Relaxed structures: GaAl4B3P8

In GaAl4B3P8, every P atom was replaced by As or Sb. Each began in the structure of GaAl4B3P8, and the atoms and the lattice relaxed within its symmetry.

GaAl4B3As8 (Cm), relaxed in PBEsol (VASP):
{"group": "Cm", "cell": {"a": 13.226, "b": 7.562, "c": 6.514, "beta": 109.08}, "sites": [["Al", "2a", 0.0002, 0.5, 0.9976], ["Al", "2a", 0.2525, 0.5, 0.5124], ["Al", "4b", 0.2521, 0.2479, 0.0013], ["As", "2a", 0.1694, 0, 0.1108], ["As", "2a", 0.1894, 0.5, 0.13], ["As", "2a", 0.4449, 0, 0.5909], ["As", "2a", 0.4506, 0.5, 0.6451], ["As", "4b", 0.1696, 0.2488, 0.6143], ["As", "4b", 0.4484, 0.274, 0.1442], ["B", "2a", 0.0022, 0, 0.0045], ["B", "4b", 0.0015, 0.2411, 0.4978], ["Ga", "2a", 0.2477, 0, 0.4935]]}

GaAl4B3Sb8 (Cm), relaxed in PBEsol (VASP):
{"group": "Cm", "cell": {"a": 14.385, "b": 8.215, "c": 7.083, "beta": 109.06}, "sites": [["Al", "2a", 0.2529, 0.5, 0.5118], ["Al", "2a", 0.499, 0, 0.9964], ["Al", "4b", 0.2527, 0.2472, 0.0009], ["B", "2a", 0.0019, 0, 0.0037], ["B", "4b", 0.0008, 0.2403, 0.4987], ["Ga", "2a", 0.2484, 0, 0.4948], ["Sb", "2a", 0.1706, 0, 0.1139], ["Sb", "2a", 0.1885, 0.5, 0.1281], ["Sb", "2a", 0.444, 0, 0.5912], ["Sb", "2a", 0.4502, 0.5, 0.6448], ["Sb", "4b", 0.1706, 0.248, 0.6142], ["Sb", "4b", 0.4481, 0.2734, 0.1439]]}

GaAl4B3As8 (Cm), held on the lattice of GaAl4B3P8, relaxed in r2SCAN (VASP):
{"group": "Cm", "cell": {"a": 12.686, "b": 7.26, "c": 6.254, "beta": 109.11}, "sites": [["Al", "2a", 0.2531, 0.5, 0.5142], ["Al", "2a", 0.4983, 0, 0.9942], ["Al", "4b", 0.2537, 0.2472, 0.0024], ["As", "2a", 0.1699, 0, 0.1113], ["As", "2a", 0.1887, 0.5, 0.1301], ["As", "2a", 0.4452, 0, 0.5895], ["As", "2a", 0.4499, 0.5, 0.6443], ["As", "4b", 0.1695, 0.2489, 0.6155], ["As", "4b", 0.4487, 0.2739, 0.1434], ["B", "2a", 0.0015, 0, 0.0014], ["B", "4b", 0.0001, 0.2402, 0.4978], ["Ga", "2a", 0.2497, 0, 0.4966]]}

GaAl4B3As8 (Cm), held on the lattice of GaAl4B3P8, relaxed in PBEsol (VASP):
{"group": "Cm", "cell": {"a": 12.673, "b": 7.232, "c": 6.227, "beta": 108.98}, "sites": [["Al", "2a", 0.253, 0.5, 0.5176], ["Al", "2a", 0.4997, 0, 0.9929], ["Al", "4b", 0.2553, 0.2453, 0.0023], ["As", "2a", 0.1696, 0, 0.1129], ["As", "2a", 0.1907, 0.5, 0.1314], ["As", "2a", 0.4447, 0, 0.5859], ["As", "2a", 0.4498, 0.5, 0.6448], ["As", "4b", 0.1669, 0.2486, 0.6151], ["As", "4b", 0.4501, 0.2747, 0.1434], ["B", "2a", 0.0018, 0, 0.0001], ["B", "4b", 0.4982, 0.2607, 0.4965], ["Ga", "2a", 0.2497, 0, 0.4996]]}
